Relaxed structures: AuAgGa2

Hydrostatic pressure was applied to AuAgGa2. The atoms and the lattice relaxed at each pressure.

AuAgGa2 (Fm-3m), at 3 GPa, relaxed in PBE (VASP):
{"group": "Fm-3m", "cell": {"a": 6.535}, "sites": [["Ag", "4b", 0, 0, 0.5], ["Au", "4a", 0, 0, 0], ["Ga", "8c", 0.25, 0.25, 0.25]]}

AuAgGa2 (Fm-3m), at 6 GPa, relaxed in PBE (VASP):
{"group": "Fm-3m", "cell": {"a": 6.465}, "sites": [["Ag", "4b", 0, 0, 0.5], ["Au", "4a", 0, 0, 0], ["Ga", "8c", 0.25, 0.25, 0.25]]}

AuAgGa2 (Fm-3m), at 12 GPa, relaxed in PBE (VASP):
{"group": "Fm-3m", "cell": {"a": 6.357}, "sites": [["Ag", "4b", 0, 0, 0.5], ["Au", "4a", 0, 0, 0], ["Ga", "8c", 0.25, 0.25, 0.25]]}
